Computed properties of NbWGeSi3 (Amm2)

The starting structure is that of WSi2 (I4/mmm), with 1/2 of the W replaced by Nb and 1/4 of the Si replaced by Ge in one ordered arrangement.

How was it computed?
GPAW relaxed the cell in PBEsol, with GPAW's PBE PAW data sets, plane waves to 500 eV, Gaussian smearing of 0.1 eV. A copy was also relaxed with the machine-learned potential MACE-MPA-0.

Computing times, on virtual CPUs of a shared server
Method | k-points | One run
PBEsol (GPAW) | 8×9×9 | 2.4 min on 2 CPUs
MACE-MPA-0 | n/a | under 1 s on 1 CPU
One run is the wall time to compute the 6-atom cell from scratch, at fixed geometry with those k-points, plus any analysis of its bands, orbitals and charges, which differs between methods.

The density of states is a broadened average over interpolated bands, and can be 20% or more from the value at the Fermi level itself.

Where are the atoms?
The crystal is orthorhombic (Amm2). Its primitive cell in POSCAR format:
NbWGeSi3
1.0
4.6092 0 0
0 2.302 4.037
0 -2.302 4.037
Si Ge Nb W
3 1 1 1
Direct
0 0.6632 0.6632
0 0.3351 0.3351
0.5 0.1662 0.1662
0.5 0.8324 0.8324
0.5 0.4998 0.4998
0 0.0033 0.0033

What does the calculation predict?
Formation energy (eV/atom): PBEsol gives −0.424, MACE-MPA-0 gives −0.339
Volume per atom (Å³): PBEsol gives 14.28, MACE-MPA-0 gives 14.31
Bulk modulus (GPa): MACE-MPA-0 gives 218
Density of states at E_F (states/eV per atom): PBEsol gives 0.26

It has no band gap in PBEsol, and the states at the Fermi level are mainly Nb d and W d.

What is known of its stability?
At 0 K, MACE-MPA-0 finds no imaginary vibration in a supercell of 48 atoms.